Orthorhombic Nb2AsP from first principles

The starting structure is that of NbP (I4_1md), with 1/2 of the P replaced by As in one ordered arrangement.

Structure relaxed by PBEsol in the program GPAW. Relaxed separately: the machine-learned potential PET-OMAD-S.

Computing times, on virtual CPUs of a shared server
Method | k-points | One run
PBEsol (GPAW) | 8×8×2 | 2.2 min on 2 CPUs
HSE06 (VASP) | 4×4×1 | not given
PET-OMAD-S | n/a | under 1 s on 1 CPU
One run is the wall time to compute the 8-atom cell from scratch, at fixed geometry with those k-points, plus any analysis of its bands, orbitals and charges, which differs between methods.

The formation energy's elemental references include orthorhombic P.

Method | Formation energy (eV/atom) | Volume per atom (Å³) | Bulk modulus (GPa) | Highest TO phonon at Γ (cm⁻¹)
PBEsol | −0.923 | 16.34 | 191 | 383
PET-OMAD-S | −0.913 | 16.40 | 166 | 363

It has no band gap in PBEsol.

At 0 K, PBEsol finds no imaginary vibration at the zone centre.

data_Nb2AsP
_symmetry_space_group_name_H-M 'Pmm2'
_symmetry_Int_Tables_number 25
_cell_length_a 3.373
_cell_length_b 3.377
_cell_length_c 11.475
_cell_angle_alpha 90
_cell_angle_beta 90
_cell_angle_gamma 90
loop_
_atom_site_label
_atom_site_fract_x
_atom_site_fract_y
_atom_site_fract_z
P1 0.5 0.5 0.5863
P2 0 0.5 0.8287
As1 0 0 0.0787
As2 0.5 0 0.3362
Nb1 0 0 0.509
Nb2 0 0.5 0.2503
Nb3 0.5 0.5 0.9911
Nb4 0.5 0 0.7501